Relaxed structures: MgZnTe2

Films of MgZnTe2 with (11-20) faces were cut to different thicknesses. Each has the bulk's composition, and bare surfaces. The in-plane lattice was held at the bulk's, and all atoms relaxed.

The (11-20) surface of MgZnTe2 (P3m1), 11.0 Å film, relaxed in PBEsol (VASP):
20
Lattice="7.3022 0 0 0 7.6216 0 0 0 21.8006" pbc="T T F"
Te 2.616 6.184 6.183
Te 6.495 1.36 6.45
Mg 3.867 0.835 6.954
Zn 0.299 6.757 7.117
Te 2.572 2.558 8.643
Mg 3.555 5.142 8.563
Zn 7.207 2.518 8.684
Te 6.392 5.086 8.735
Mg 3.572 1.325 10.9
Te 6.391 1.291 10.9
Te 2.596 6.346 10.9
Zn 7.239 6.373 10.9
Zn 7.207 2.518 13.117
Te 6.392 5.086 13.066
Te 2.572 2.558 13.158
Mg 3.555 5.142 13.238
Zn 0.299 6.757 14.684
Mg 3.867 0.835 14.846
Te 6.495 1.36 15.351
Te 2.616 6.184 15.618
